Relaxed structures: BN

A second layer was laid on a sheet of BN, in different stackings. The atoms and the in-plane lattice relaxed, and the threefold axis kept the layers from sliding.

A sheet of BN, relaxed in rev-vdW-DF2 (VASP):
2
Lattice="2.5094 0 0 -1.2547 2.1732 0 0 0 13.0038" pbc="T T F"
B 0 0 6.502
N 1.255 0.724 6.502

A sheet of BN, two layers, parallel, N over B, relaxed in rev-vdW-DF2 (VASP):
4
Lattice="2.5099 0 0 -1.255 2.1737 0 0 0 16.4" pbc="T T F"
B 0 0 6.56
N 1.255 0.725 6.559
N 0 0 9.841
B 0 1.449 9.84

A sheet of BN, two layers, parallel, N over N, relaxed in rev-vdW-DF2 (VASP):
4
Lattice="2.5094 0 0 -1.2547 2.1732 0 0 0 16.4" pbc="T T F"
B 0 0 6.421
N 1.255 0.724 6.42
B 0 0 9.979
N 1.255 0.724 9.98

A sheet of BN, two layers, turned 180°, N over B, relaxed in rev-vdW-DF2 (VASP):
4
Lattice="2.5101 0 0 -1.255 2.1738 0 0 0 16.4" pbc="T T F"
B 0 0 6.553
N 1.255 0.725 6.552
N 0 0 9.848
B 1.255 0.725 9.847

A sheet of BN, two layers, turned 180°, N over a hollow, relaxed in rev-vdW-DF2 (VASP):
4
Lattice="2.5097 0 0 -1.2548 2.1735 0 0 0 16.4" pbc="T T F"
B 0 0 6.541
N 1.255 0.724 6.54
B 0 0 9.859
N 0 1.449 9.86
